Monoclinic Cd10SeSTe8 from first principles

This crystal was derived from Cd5SeTe4 (R3m; itself made from Cd5STe4 by substitution) by replacing 50% of the Se by S in an ordered pattern.

How was it computed?
We optimised the atoms and lattice with plane-wave PBE in our DFT code, keeping the symmetry. We then ran the hybrid HSE06@PBE (GPAW) on the result.

Computing times, on virtual CPUs of a shared Intel Xeon (Granite Rapids) server
Method | k-points | One run
PBE (our DFT code) | 5×3×5 | 3.1 min on 8 CPUs
r2SCAN (our DFT code) | 5×3×5 | 4.3 min on 4 CPUs
HSE06@PBE (GPAW) | 3×2×3 | not given
One run is the wall time to compute the 20-atom cell from scratch, at fixed geometry with those k-points, plus any analysis of its bands, orbitals and charges, which differs between methods.

Spin-orbit coupling is left out of the properties listed below, though the crystal holds Te. The formation energy's elemental references include the S8 molecule.

Where are the atoms?
The crystal is monoclinic (Cm). Its primitive cell in POSCAR format:
Cd10SeSTe8
1.0
-4.6094 0 0
0 7.9696 0.005
2.3047 -1.3402 -18.7759
S Se Cd Te
1 1 10 8
Direct
0.0757 0.0254 0.1514
0.5761 0.5252 0.1521
0.0071 0.0019 0.0141
0.5049 0.5022 0.0097
0.0942 0.7075 0.1883
0.594 0.189 0.188
0.1965 0.3992 0.3929
0.6978 0.8985 0.3956
0.3 0.101 0.5999
0.8002 0.599 0.6004
0.4031 0.8019 0.8061
0.903 0.3001 0.806
0.1706 0.7252 0.3412
0.6702 0.2214 0.3405
0.2728 0.4246 0.5455
0.7737 0.9242 0.5473
0.376 0.1256 0.7519
0.8763 0.6252 0.7526
0.4792 0.8286 0.9584
0.9789 0.3244 0.9578

What does the calculation predict?
Property | PBE | HSE06@PBE
Band gap (eV) | 0.30 | 0.92
Formation energy (eV/atom) | −0.477 | n/a
Volume per atom (Å³) | 34.49 | n/a

In PBE the gap is direct in this ordered cell; the valence edge is mainly Te p. The machine-learned potential PET-MAD-S 1.6 disagrees on the formation energy, giving −0.604 eV/atom.

What is known of its stability?
At 0 K, the machine-learned potential PET-MAD-S 1.6 finds no imaginary vibration in a supercell of 80 atoms.